Relaxed structures: ZnSnP2

Biaxial strain was applied to ZnSnP2 in the (001) plane. Positive strain is tensile. Indices refer to the conventional cell of the ordered crystal (P-4m2). The atoms and the rest of the lattice relaxed, so that the only stress is the imposed one.

ZnSnP2 (P-4m2), relaxed in vdW-DF3-opt1 (Quantum ESPRESSO):
{"group": "P-4m2", "cell": {"a": 3.997, "c": 5.609}, "sites": [["P", "2g", 0, 0.5, 0.2237], ["Sn", "1c", 0.5, 0.5, 0.5], ["Zn", "1a", 0, 0, 0]]}

ZnSnP2 (P-4m2), relaxed in MS2 (VASP):
{"group": "P-4m2", "cell": {"a": 3.999, "c": 5.626}, "sites": [["P", "2g", 0, 0.5, 0.2273], ["Sn", "1c", 0.5, 0.5, 0.5], ["Zn", "1a", 0, 0, 0]]}

ZnSnP2 (P-4m2), -2% biaxial strain in the (001) plane, relaxed in r2SCAN (VASP):
{"group": "P-4m2", "cell": {"a": 3.922, "c": 5.739}, "sites": [["P", "2g", 0, 0.5, 0.2283], ["Sn", "1c", 0.5, 0.5, 0.5], ["Zn", "1a", 0, 0, 0]]}

ZnSnP2 (P-4m2), -2% biaxial strain in the (001) plane, relaxed in PBEsol (Quantum ESPRESSO):
{"group": "P-4m2", "cell": {"a": 3.908, "c": 5.708}, "sites": [["P", "2g", 0, 0.5, 0.2258], ["Sn", "1c", 0.5, 0.5, 0.5], ["Zn", "1a", 0, 0, 0]]}

ZnSnP2 (P-4m2), -2% biaxial strain in the (001) plane, relaxed in vdW-DF3-opt1 (Quantum ESPRESSO):
{"group": "P-4m2", "cell": {"a": 3.917, "c": 5.72}, "sites": [["P", "2g", 0, 0.5, 0.225], ["Sn", "1c", 0.5, 0.5, 0.5], ["Zn", "1a", 0, 0, 0]]}

ZnSnP2 (P-4m2), -2% biaxial strain in the (001) plane, relaxed in MS2 (VASP):
{"group": "P-4m2", "cell": {"a": 3.919, "c": 5.733}, "sites": [["P", "2g", 0, 0.5, 0.2285], ["Sn", "1c", 0.5, 0.5, 0.5], ["Zn", "1a", 0, 0, 0]]}

ZnSnP2 (P-4m2), -1% biaxial strain in the (001) plane, relaxed in r2SCAN (VASP):
{"group": "P-4m2", "cell": {"a": 3.962, "c": 5.686}, "sites": [["P", "2g", 0, 0.5, 0.2278], ["Sn", "1c", 0.5, 0.5, 0.5], ["Zn", "1a", 0, 0, 0]]}

ZnSnP2 (P-4m2), -1% biaxial strain in the (001) plane, relaxed in PBEsol (Quantum ESPRESSO):
{"group": "P-4m2", "cell": {"a": 3.948, "c": 5.652}, "sites": [["P", "2g", 0, 0.5, 0.2251], ["Sn", "1c", 0.5, 0.5, 0.5], ["Zn", "1a", 0, 0, 0]]}

ZnSnP2 (P-4m2), -1% biaxial strain in the (001) plane, relaxed in vdW-DF3-opt1 (Quantum ESPRESSO):
{"group": "P-4m2", "cell": {"a": 3.957, "c": 5.665}, "sites": [["P", "2g", 0, 0.5, 0.2244], ["Sn", "1c", 0.5, 0.5, 0.5], ["Zn", "1a", 0, 0, 0]]}

ZnSnP2 (P-4m2), -1% biaxial strain in the (001) plane, relaxed in MS2 (VASP):
{"group": "P-4m2", "cell": {"a": 3.959, "c": 5.677}, "sites": [["P", "2g", 0, 0.5, 0.2279], ["Sn", "1c", 0.5, 0.5, 0.5], ["Zn", "1a", 0, 0, 0]]}

ZnSnP2 (P-4m2), +1% biaxial strain in the (001) plane, relaxed in r2SCAN (VASP):
{"group": "P-4m2", "cell": {"a": 4.042, "c": 5.576}, "sites": [["P", "2g", 0, 0.5, 0.2265], ["Sn", "1c", 0.5, 0.5, 0.5], ["Zn", "1a", 0, 0, 0]]}

ZnSnP2 (P-4m2), +1% biaxial strain in the (001) plane, relaxed in PBEsol (Quantum ESPRESSO):
{"group": "P-4m2", "cell": {"a": 4.028, "c": 5.536}, "sites": [["P", "2g", 0, 0.5, 0.2237], ["Sn", "1c", 0.5, 0.5, 0.5], ["Zn", "1a", 0, 0, 0]]}

ZnSnP2 (P-4m2), +1% biaxial strain in the (001) plane, relaxed in vdW-DF3-opt1 (Quantum ESPRESSO):
{"group": "P-4m2", "cell": {"a": 4.037, "c": 5.553}, "sites": [["P", "2g", 0, 0.5, 0.223], ["Sn", "1c", 0.5, 0.5, 0.5], ["Zn", "1a", 0, 0, 0]]}

ZnSnP2 (P-4m2), +1% biaxial strain in the (001) plane, relaxed in MS2 (VASP):
{"group": "P-4m2", "cell": {"a": 4.039, "c": 5.568}, "sites": [["P", "2g", 0, 0.5, 0.2266], ["Sn", "1c", 0.5, 0.5, 0.5], ["Zn", "1a", 0, 0, 0]]}

ZnSnP2 (P-4m2), +2% biaxial strain in the (001) plane, relaxed in r2SCAN (VASP):
{"group": "P-4m2", "cell": {"a": 4.082, "c": 5.518}, "sites": [["P", "2g", 0, 0.5, 0.2258], ["Sn", "1c", 0.5, 0.5, 0.5], ["Zn", "1a", 0, 0, 0]]}

ZnSnP2 (P-4m2), +2% biaxial strain in the (001) plane, relaxed in PBEsol (Quantum ESPRESSO):
{"group": "P-4m2", "cell": {"a": 4.068, "c": 5.476}, "sites": [["P", "2g", 0, 0.5, 0.2229], ["Sn", "1c", 0.5, 0.5, 0.5], ["Zn", "1a", 0, 0, 0]]}

ZnSnP2 (P-4m2), +2% biaxial strain in the (001) plane, relaxed in vdW-DF3-opt1 (Quantum ESPRESSO):
{"group": "P-4m2", "cell": {"a": 4.077, "c": 5.495}, "sites": [["P", "2g", 0, 0.5, 0.2222], ["Sn", "1c", 0.5, 0.5, 0.5], ["Zn", "1a", 0, 0, 0]]}

ZnSnP2 (P-4m2), +2% biaxial strain in the (001) plane, relaxed in MS2 (VASP):
{"group": "P-4m2", "cell": {"a": 4.079, "c": 5.51}, "sites": [["P", "2g", 0, 0.5, 0.226], ["Sn", "1c", 0.5, 0.5, 0.5], ["Zn", "1a", 0, 0, 0]]}

ZnSnP2 (P-4m2), +2% biaxial strain in the (001) plane, other dimensions held, relaxed in r2SCAN (VASP):
{"group": "P-4m2", "cell": {"a": 4.082, "c": 5.632}, "sites": [["P", "2g", 0, 0.5, 0.2274], ["Sn", "1c", 0.5, 0.5, 0.5], ["Zn", "1a", 0, 0, 0]]}

ZnSnP2 (P-4m2), +2% biaxial strain in the (001) plane, other dimensions held, relaxed in PBEsol (Quantum ESPRESSO):
{"group": "P-4m2", "cell": {"a": 4.068, "c": 5.594}, "sites": [["P", "2g", 0, 0.5, 0.2245], ["Sn", "1c", 0.5, 0.5, 0.5], ["Zn", "1a", 0, 0, 0]]}

ZnSnP2 (P-4m2), +2% biaxial strain in the (001) plane, other dimensions held, relaxed in vdW-DF3-opt1 (Quantum ESPRESSO):
{"group": "P-4m2", "cell": {"a": 4.077, "c": 5.609}, "sites": [["P", "2g", 0, 0.5, 0.2237], ["Sn", "1c", 0.5, 0.5, 0.5], ["Zn", "1a", 0, 0, 0]]}

ZnSnP2 (P-4m2), +2% biaxial strain in the (001) plane, other dimensions held, relaxed in MS2 (VASP):
{"group": "P-4m2", "cell": {"a": 4.079, "c": 5.626}, "sites": [["P", "2g", 0, 0.5, 0.2277], ["Sn", "1c", 0.5, 0.5, 0.5], ["Zn", "1a", 0, 0, 0]]}
